Monoclinic KNaTl2I4 from first principles

KNaTl2I4 was derived from KNaTl2Br4 (P2/m) by replacing Br by I.

r2SCAN: meta-GGA DFT (our DFT code), gave the structure
HSE06: hybrid DFT (VASP), at the r2SCAN geometry
PBEsol: plane-wave DFT (our DFT code), relaxed for itself
MACE-MPA-0: machine-learned potential, relaxed for itself

Computing times, on virtual CPUs of a shared AMD EPYC server
Method | k-points | One run
r2SCAN (our DFT code) | 4×6×4 | 1.7 min on 1 CPU
PBEsol (our DFT code) | 4×6×4 | 72 s on 1 CPU
rSCAN (GPAW) | 4×6×4 | not given
mBEEF (VASP) | 4×6×4 | not given
HSE06 (VASP) | 2×3×2 | not given
HISS+SOC (our DFT code) | 2×3×2 | 2.4 min on 4 CPUs
HSE06+BSE (VASP) | 3×5×3 | not given
MACE-MPA-0 | n/a | under 1 s on 1 CPU
One run is the wall time to compute the 8-atom cell from scratch, at fixed geometry with those k-points, plus any analysis of its bands, orbitals and charges, which differs between methods. The time of a method with +BSE in its name includes its semilocal bands and screening, but not the run whose gap it borrows.

Spin-orbit coupling is left out of the properties listed below, though the crystal holds I and Tl. The formation energy's elemental references include the I2 molecule.

Property | Method and value
Band gap (eV) | r2SCAN gives 3.26, HSE06 gives 3.56, PBEsol gives 2.62
Formation energy (eV/atom) | r2SCAN gives −1.280, PBEsol gives −1.119, MACE-MPA-0 gives −1.146
Volume per atom (Å³) | r2SCAN gives 41.70, PBEsol gives 39.62, MACE-MPA-0 gives 43.03
Bulk modulus (GPa) | PBEsol gives 16, MACE-MPA-0 gives 13
Harmonic-mean electron mass (m_e) | PBEsol gives 0.354
Harmonic-mean hole mass (m_e) | r2SCAN gives 0.80, PBEsol gives 0.75
Mean electronic permittivity | r2SCAN gives 3.87, PBEsol gives 4.39

In r2SCAN the gap is direct; the valence edge is mainly I p and Tl s; the conduction edge is mainly Tl p. Excitons were added by the Bethe-Salpeter equation (HSE06+BSE, in VASP), on PBEsol bands moved rigidly to the gap of HSE06. The equation's k-mesh and limited bands can put its refractive index 5% off, or 10% near the absorption edge. HSE06's gap is often 1 to 3 eV too narrow in a wide-gap crystal, and about 1 eV in a thin film, which puts the excitons too low by as much, and an index up to 15% too high. In HSE06+BSE, the mean refractive index at 589 nm is 2.43.

At 0 K, r2SCAN finds a vibration that is very soft or unstable.

The crystal is monoclinic (P2/m). Its primitive cell in extended XYZ format, in Å:
8
Lattice="8.461 0 0.0027 0 4.873 0 -2.8034 0 8.0905" pbc="T T T"
Na 4.231 2.436 0.001
K 0 0 0
I 0.1 0 6.207
I 5.557 0 1.886
I 1.511 2.436 1.939
I 4.147 2.436 6.155
Tl -1.402 2.436 4.045
Tl 2.829 0 4.047

K has 6 I at 3.46 Å; Na has 6 I at 3.34 to 3.35 Å; Tl has 6 I at 3.48 to 3.59 Å.